Relaxed structures: HfZrVS6

Sheets with different numbers of (0001) layers were taken from layered HfZrVS6, stacked as in the bulk. Each sheet stands free in vacuum, and its atoms and in-plane lattice relaxed.

HfZrVS6 (P312), spin-polarized, relaxed in rVV10 (our DFT code):
{"group": "P312", "cell": {"a": 6.187, "c": 5.766}, "sites": [["Hf", "1e", "2/3", "1/3", 0], ["S", "6l", 0.015, 0.351, 0.251], ["V", "1c", "1/3", "2/3", 0], ["Zr", "1a", 0, 0, 0]]}

A sheet of HfZrVS6 (P312), 1 layer, spin-polarized, relaxed in rVV10 (our DFT code):
9
Lattice="6.1911 0 0 -3.0955 5.3616 0 0 0 15.895" pbc="T T F"
S 2.126 0.08 6.501
S 5.059 1.801 6.501
S 2.102 3.48 6.501
Zr 0 0 7.948
V 3.096 1.787 7.948
Hf 0 3.574 7.948
S 4.065 0.08 9.394
S 1.132 1.801 9.394
S 4.09 3.48 9.394

A sheet of HfZrVS6 (P312), 1 layer, spin-polarized, relaxed in r2SCAN+D3(BJ) (VASP):
9
Lattice="6.1348 0 0 -3.0674 5.3129 0 0 0 15.895" pbc="T T F"
S 2.109 0.072 6.519
S 5.018 1.79 6.519
S 2.076 3.451 6.519
Zr 0 0 7.948
V 3.067 1.771 7.948
Hf 0 3.542 7.948
S 4.026 0.072 9.376
S 1.117 1.79 9.376
S 4.059 3.451 9.376

A sheet of HfZrVS6 (P312), 2 layers, spin-polarized, relaxed in rVV10 (our DFT code):
18
Lattice="6.1879 0 0 -3.0939 5.3588 0 0 0 21.6627" pbc="T T F"
S 2.137 0.094 6.513
S 5.038 1.804 6.513
S 2.107 3.462 6.513
Zr 0 0 7.895
Hf 0 3.573 7.911
V 3.094 1.786 8.076
S 4.072 0.07 9.409
S 1.119 1.798 9.409
S 4.091 3.491 9.409
S 2.116 0.07 12.254
S 5.069 1.798 12.254
S 2.096 3.491 12.254
V 3.094 1.786 13.587
Zr 0 0 13.768
Hf 0 3.573 13.752
S 4.051 0.094 15.149
S 1.149 1.804 15.149
S 4.081 3.462 15.149

A sheet of HfZrVS6 (P312), 2 layers, spin-polarized, relaxed in r2SCAN+D3(BJ) (VASP):
18
Lattice="6.1315 0 0 -3.0657 5.31 0 0 0 21.6627" pbc="T T F"
S 2.115 0.081 6.514
S 5.004 1.791 6.514
S 2.079 3.438 6.514
Zr 0 0 7.907
Hf 0 3.54 7.916
V 3.066 1.77 8.003
S 4.031 0.064 9.367
S 1.106 1.787 9.367
S 4.06 3.459 9.367
S 2.1 0.064 12.296
S 5.026 1.787 12.296
S 2.071 3.459 12.296
V 3.066 1.77 13.659
Hf 0 3.54 13.747
Zr 0 0 13.755
S 4.017 0.081 15.149
S 1.128 1.791 15.149
S 4.053 3.438 15.149
